Relaxed structures: Y3PBi2

One point defect at a time was put into Y3PBi2: P vacancy; Y vacancy (next to 3 Bi and 3 P); P-on-Bi antisite. The perfect cell has 24 atoms. Its lattice was held, and the atoms relaxed.

A neutral P vacancy in Y3PBi2 (P-3m1), 24-atom cell, relaxed in r2SCAN (VASP):
{"group": "P-3m1", "cell": {"a": 8.564, "c": 10.717}, "sites": [["Bi", "2d", "1/3", "2/3", 0.1739], ["Bi", "6i", 0.1656, 0.3311, 0.8208], ["P", "3f", 0, 0.5, 0.5], ["Y", "1a", 0, 0, 0], ["Y", "2d", "1/3", "2/3", 0.6432], ["Y", "3e", 0, 0.5, 0], ["Y", "6i", 0.1725, 0.345, 0.3545]]}

A neutral P vacancy in Y3PBi2 (P-3m1), 24-atom cell, relaxed in PBEsol (VASP):
{"group": "P-3m1", "cell": {"a": 8.406, "c": 10.669}, "sites": [["Bi", "2d", "1/3", "2/3", 0.1755], ["Bi", "6i", 0.1657, 0.3315, 0.8206], ["P", "3f", 0, 0.5, 0.5], ["Y", "1a", 0, 0, 0], ["Y", "2d", "1/3", "2/3", 0.6401], ["Y", "3e", 0, 0.5, 0], ["Y", "6i", 0.1718, 0.3436, 0.3574]]}

A neutral Y vacancy (next to 3 Bi and 3 P) in Y3PBi2 (P-3m1), 24-atom cell, relaxed in r2SCAN (VASP):
{"group": "P3m1", "cell": {"a": 8.564, "c": 10.717}, "sites": [["Bi", "1a", 0, 0, 0.8198], ["Bi", "1c", "2/3", "1/3", 0.1734], ["Bi", "3d", 0.0097, 0.5049, 0.8237], ["Bi", "3d", 0.1593, 0.3187, 0.1827], ["P", "1b", "1/3", "2/3", 0.4976], ["P", "3d", 0.3495, 0.1747, 0.5046], ["Y", "1b", "1/3", "2/3", 0.0053], ["Y", "1c", "2/3", "1/3", 0.6473], ["Y", "3d", 0.162, 0.3241, 0.6305], ["Y", "3d", 0.333, 0.1665, 0.9974], ["Y", "3d", 0.5034, 0.0068, 0.36]]}

A neutral Y vacancy (next to 3 Bi and 3 P) in Y3PBi2 (P-3m1), 24-atom cell, relaxed in PBEsol (VASP):
{"group": "P3m1", "cell": {"a": 8.406, "c": 10.669}, "sites": [["Bi", "1a", 0, 0, 0.8183], ["Bi", "1c", "2/3", "1/3", 0.1738], ["Bi", "3d", 0.0135, 0.5068, 0.8231], ["Bi", "3d", 0.1542, 0.3083, 0.186], ["P", "1b", "1/3", "2/3", 0.4968], ["P", "3d", 0.3479, 0.1739, 0.5029], ["Y", "1b", "1/3", "2/3", 0.0125], ["Y", "1c", "2/3", "1/3", 0.6465], ["Y", "3d", 0.1624, 0.3248, 0.629], ["Y", "3d", 0.3341, 0.167, 0.9957], ["Y", "3d", 0.5027, 0.0055, 0.3608]]}

A neutral P-on-Bi antisite in Y3PBi2 (P-3m1), 24-atom cell, relaxed in r2SCAN (VASP):
{"group": "P3m1", "cell": {"a": 8.564, "c": 10.717}, "sites": [["Bi", "1c", "2/3", "1/3", 0.1693], ["Bi", "3d", 0.0003, 0.5002, 0.8232], ["Bi", "3d", 0.1662, 0.3323, 0.1756], ["P", "1a", 0, 0, 0.8234], ["P", "1b", "1/3", "2/3", 0.5044], ["P", "3d", 0.3313, 0.1656, 0.5021], ["Y", "1a", 0, 0, 0.3568], ["Y", "1b", "1/3", "2/3", 0.0005], ["Y", "1c", "2/3", "1/3", 0.6434], ["Y", "3d", 0.0015, 0.5008, 0.3584], ["Y", "3d", 0.1591, 0.3182, 0.652], ["Y", "3d", 0.317, 0.1585, 0.9895]]}

A neutral P-on-Bi antisite in Y3PBi2 (P-3m1), 24-atom cell, relaxed in PBEsol (VASP):
{"group": "P3m1", "cell": {"a": 8.406, "c": 10.669}, "sites": [["Bi", "1c", "2/3", "1/3", 0.1686], ["Bi", "3d", 0.0005, 0.5002, 0.8226], ["Bi", "3d", 0.1661, 0.3322, 0.1763], ["P", "1a", 0, 0, 0.8225], ["P", "1b", "1/3", "2/3", 0.5061], ["P", "3d", 0.3316, 0.1658, 0.5019], ["Y", "1a", 0, 0, 0.3599], ["Y", "1b", "1/3", "2/3", 0.0004], ["Y", "1c", "2/3", "1/3", 0.6413], ["Y", "3d", 0.0017, 0.5008, 0.3616], ["Y", "3d", 0.1587, 0.3175, 0.6504], ["Y", "3d", 0.3149, 0.1575, 0.9876]]}
